Relaxed structures: W3MoS4Te4

In W3MoS4Te4, every Mo atom was replaced by Nb or Re. Each began in the structure of W3MoS4Te4, and the atoms and the lattice relaxed within its symmetry.

W3NbS4Te4 (Pm), relaxed in r2SCAN+D3(BJ) (VASP):
{"group": "Pm", "cell": {"a": 5.983, "b": 3.353, "c": 13.472, "beta": 90.17}, "sites": [["Nb", "1b", 0.0468, 0.5, 0.4952], ["S", "1a", 0.323, 0, 0.1056], ["S", "1a", 0.8342, 0, 0.3978], ["S", "1b", 0.3475, 0.5, 0.3691], ["S", "1b", 0.6691, 0.5, 0.5855], ["Te", "1a", 0.1857, 0, 0.6504], ["Te", "1a", 0.6629, 0, 0.8669], ["Te", "1b", 0.1649, 0.5, 0.9043], ["Te", "1b", 0.825, 0.5, 0.1797], ["W", "1a", 0.458, 0, 0.4896], ["W", "1a", 0.9311, 0, 0.0297], ["W", "1b", 0.552, 0.5, 0.0167]]}

W3NbS4Te4 (Pm), relaxed in PBE+D3(BJ) (VASP):
{"group": "Pm", "cell": {"a": 5.958, "b": 3.328, "c": 13.051, "beta": 90.29}, "sites": [["Nb", "1b", 0.0506, 0.5, 0.4977], ["S", "1a", 0.3191, 0, 0.1074], ["S", "1a", 0.8356, 0, 0.3959], ["S", "1b", 0.3486, 0.5, 0.3649], ["S", "1b", 0.6751, 0.5, 0.5912], ["Te", "1a", 0.1908, 0, 0.6574], ["Te", "1a", 0.6625, 0, 0.8583], ["Te", "1b", 0.1602, 0.5, 0.8989], ["Te", "1b", 0.8183, 0.5, 0.1849], ["W", "1a", 0.4625, 0, 0.4901], ["W", "1a", 0.9288, 0, 0.0293], ["W", "1b", 0.548, 0.5, 0.0146]]}

W3ReS4Te4 (Pm), unstable to distortion according to a learned potential, relaxed in PBE+D3(BJ) (VASP):
{"group": "Pm", "cell": {"a": 5.869, "b": 3.321, "c": 13.105, "beta": 91.45}, "sites": [["Re", "1b", 0.0539, 0.5, 0.5012], ["S", "1a", 0.3185, 0, 0.8898], ["S", "1a", 0.844, 0, 0.5991], ["S", "1b", 0.3408, 0.5, 0.6339], ["S", "1b", 0.6723, 0.5, 0.4117], ["Te", "1a", 0.1631, 0, 0.349], ["Te", "1a", 0.6726, 0, 0.141], ["Te", "1b", 0.1754, 0.5, 0.1031], ["Te", "1b", 0.8169, 0.5, 0.815], ["W", "1a", 0.4543, 0, 0.5103], ["W", "1a", 0.935, 0, 0.9713], ["W", "1b", 0.5532, 0.5, 0.984]]}
